Computed properties of Zr4Ir2Co (R-3m)

Zr4Ir2Co was modelled from Ti4Ir2Co (R-3m) by replacing Ti by Zr.

How was it computed?
r2SCAN: meta-GGA DFT (VASP), gave the structure
PBEsol: plane-wave DFT (VASP), relaxed for itself
PET-OMat-S: machine-learned potential, relaxed for itself

Computing times, on virtual CPUs of a shared Intel Xeon server
Method | k-points | One run
r2SCAN (VASP) | 10×10×10 | not given
PBEsol (VASP) | 10×10×10 | not given
PET-OMat-S | n/a | under 1 s on 1 CPU
PBEsol+DMFT (w2dynamics) | 8×8×8 | 6 min on 8 CPUs
One run is the wall time to compute the 7-atom cell from scratch, at fixed geometry with those k-points, plus any analysis of its bands, orbitals and charges, which differs between methods. DMFT's k-points and times are for primitive cells, which can have fewer atoms, and one run covers its bands and all the iterations of its loop.

r2SCAN tends to overstate a metal's moments. The density of states is a broadened average over interpolated bands, and can be 20% or more from the value at the Fermi level itself. Bulk Zr4Ir2Co was computed with parallel spins. At its relaxed geometry under PBEsol, one antiparallel start ends about 50 meV per magnetic atom higher, and no other order was tried. That test may not hold for r2SCAN, which finds much larger moments.

Where are the atoms?
data_Zr4Ir2Co
_symmetry_space_group_name_H-M 'R-3m'
_symmetry_Int_Tables_number 166
_cell_length_a 4.589
_cell_length_b 4.589
_cell_length_c 22.307
_cell_angle_alpha 90
_cell_angle_beta 90
_cell_angle_gamma 120
loop_
_atom_site_label
_atom_site_fract_x
_atom_site_fract_y
_atom_site_fract_z
Zr1 0 0 0.1263
Zr2 0 0 0.3771
Co1 0 0 0
Ir1 0 0 0.2513

What does the calculation predict?
Property | Method and value
Formation energy (eV/atom) | r2SCAN gives −0.690, PBEsol gives −0.580, PET-OMat-S gives −0.618
Spin moment per atom (μB) | r2SCAN gives 0.18, PBEsol gives 0.13
Volume per atom (Å³) | r2SCAN gives 19.38, PBEsol gives 18.74, PET-OMat-S gives 19.32
Bulk modulus (GPa) | PET-OMat-S gives 152
Density of states at E_F (states/eV per atom) | r2SCAN gives 0.53, PBEsol gives 0.73

It has no band gap in r2SCAN. Dynamical mean-field theory (PBEsol+DMFT in w2dynamics; U = 7.3 eV and J = 0.88 eV on Co d) describes the paramagnet at 600 K. Such results depend on U and J. The paramagnet is a metal whose quasiparticles are damped, so its mass enhancement is rough. It has a mass enhancement of 1.6 and unscreened d moments of up to 0.8 μB.

What is known of its stability?
At 0 K, PET-OMat-S finds no imaginary vibration in a supercell of 56 atoms.